Relaxed structures: Mg4Pt3

In Mg4Pt3, one Pt atom in 12 (14-fold site) was replaced by Ni or Au. All runs used one cell of 28 atoms, in which the atoms and the lattice relaxed.

Mg4Pt3 (R-3m), relaxed in PBEsol:
{"group": "R-3m", "cell": {"a": 4.446, "c": 21.166}, "sites": [["Mg", "6c", 0, 0, 0.1287], ["Mg", "6c", 0, 0, 0.3824], ["Pt", "3a", 0, 0, 0], ["Pt", "6c", 0, 0, 0.2548]]}

Mg4Pt3 (R-3m), relaxed in HSE06:
{"group": "R-3m", "cell": {"a": 4.463, "c": 21.25}, "sites": [["Mg", "6c", 0, 0, 0.1287], ["Mg", "6c", 0, 0, 0.3822], ["Pt", "3a", 0, 0, 0], ["Pt", "6c", 0, 0, 0.2546]]}

Mg4Pt3 (R-3m), relaxed in HSEsol:
{"group": "R-3m", "cell": {"a": 4.433, "c": 21.062}, "sites": [["Mg", "6c", 0, 0, 0.1288], ["Mg", "6c", 0, 0, 0.3827], ["Pt", "3a", 0, 0, 0], ["Pt", "6c", 0, 0, 0.2552]]}

Ni substituting for Pt (14-fold site) in Mg4Pt3 (R-3m), 1 in 12, relaxed in r2SCAN:
{"group": "R-3m", "cell": {"a": 8.89, "c": 21.203}, "sites": [["Mg", "6c", 0, 0, 0.1274], ["Mg", "6c", 0, 0, 0.3815], ["Mg", "18h", 0.0012, 0.5006, 0.6185], ["Mg", "18h", 0.0014, 0.5007, 0.8714], ["Ni", "3a", 0, 0, 0], ["Pt", "6c", 0, 0, 0.2537], ["Pt", "9e", 0, 0.5, 0], ["Pt", "18h", 0.0023, 0.5011, 0.7454]]}

Ni substituting for Pt (14-fold site) in Mg4Pt3 (R-3m), 1 in 12, relaxed in PBEsol:
{"group": "R-3m", "cell": {"a": 8.875, "c": 21.114}, "sites": [["Mg", "6c", 0, 0, 0.1276], ["Mg", "6c", 0, 0, 0.3823], ["Mg", "18h", 0.0015, 0.5007, 0.6179], ["Mg", "18h", 0.0016, 0.5008, 0.8711], ["Ni", "3a", 0, 0, 0], ["Pt", "6c", 0, 0, 0.2547], ["Pt", "9e", 0, 0.5, 0], ["Pt", "18h", 0.0016, 0.5008, 0.7448]]}

Ni substituting for Pt (14-fold site) in Mg4Pt3 (R-3m), 1 in 12, relaxed in HSE06:
{"group": "R-3m", "cell": {"a": 8.909, "c": 21.205}, "sites": [["Mg", "6c", 0, 0, 0.1275], ["Mg", "6c", 0, 0, 0.382], ["Mg", "18h", 0.0016, 0.5008, 0.618], ["Mg", "18h", 0.0019, 0.5009, 0.8712], ["Ni", "3a", 0, 0, 0], ["Pt", "6c", 0, 0, 0.2545], ["Pt", "9e", 0, 0.5, 0], ["Pt", "18h", 0.0015, 0.5007, 0.7449]]}

Ni substituting for Pt (14-fold site) in Mg4Pt3 (R-3m), 1 in 12, relaxed in HSEsol:
{"group": "R-3m", "cell": {"a": 8.847, "c": 21.021}, "sites": [["Mg", "6c", 0, 0, 0.1275], ["Mg", "6c", 0, 0, 0.3824], ["Mg", "18h", 0.0017, 0.5008, 0.6176], ["Mg", "18h", 0.002, 0.501, 0.871], ["Ni", "3a", 0, 0, 0], ["Pt", "6c", 0, 0, 0.255], ["Pt", "9e", 0, 0.5, 0], ["Pt", "18h", 0.0014, 0.5007, 0.7443]]}

Au substituting for Pt (14-fold site) in Mg4Pt3 (R-3m), 1 in 12, relaxed in r2SCAN:
{"group": "R-3m", "cell": {"a": 8.922, "c": 21.343}, "sites": [["Au", "3a", 0, 0, 0], ["Mg", "6c", 0, 0, 0.1299], ["Mg", "6c", 0, 0, 0.3806], ["Mg", "18h", 0.0002, 0.5001, 0.1285], ["Mg", "18h", 0.004, 0.502, 0.3825], ["Pt", "6c", 0, 0, 0.2535], ["Pt", "9e", 0, 0.5, 0], ["Pt", "18h", 0.0003, 0.5001, 0.254]]}

Au substituting for Pt (14-fold site) in Mg4Pt3 (R-3m), 1 in 12, relaxed in PBEsol:
{"group": "R-3m", "cell": {"a": 8.907, "c": 21.243}, "sites": [["Au", "3a", 0, 0, 0], ["Mg", "6c", 0, 0, 0.1302], ["Mg", "6c", 0, 0, 0.3814], ["Mg", "18h", 0.0002, 0.5001, 0.1288], ["Mg", "18h", 0.0036, 0.5018, 0.3831], ["Pt", "6c", 0, 0, 0.2544], ["Pt", "9e", 0, 0.5, 0], ["Pt", "18h", 0.0003, 0.5002, 0.2549]]}

Au substituting for Pt (14-fold site) in Mg4Pt3 (R-3m), 1 in 12, relaxed in HSE06:
{"group": "R-3m", "cell": {"a": 8.948, "c": 21.312}, "sites": [["Au", "3a", 0, 0, 0], ["Mg", "6c", 0, 0, 0.1304], ["Mg", "6c", 0, 0, 0.3813], ["Mg", "18h", 0.0004, 0.5002, 0.1287], ["Mg", "18h", 0.0042, 0.5021, 0.3833], ["Pt", "6c", 0, 0, 0.2543], ["Pt", "9e", 0, 0.5, 0], ["Pt", "18h", 0.0003, 0.5001, 0.2549]]}

Au substituting for Pt (14-fold site) in Mg4Pt3 (R-3m), 1 in 12, relaxed in HSEsol:
{"group": "R-3m", "cell": {"a": 8.885, "c": 21.123}, "sites": [["Au", "3a", 0, 0, 0], ["Mg", "6c", 0, 0, 0.1305], ["Mg", "6c", 0, 0, 0.3818], ["Mg", "18h", 0.0004, 0.5002, 0.1289], ["Mg", "18h", 0.004, 0.502, 0.3837], ["Pt", "6c", 0, 0, 0.2549], ["Pt", "9e", 0, 0.5, 0], ["Pt", "18h", 0.0002, 0.5001, 0.2555]]}
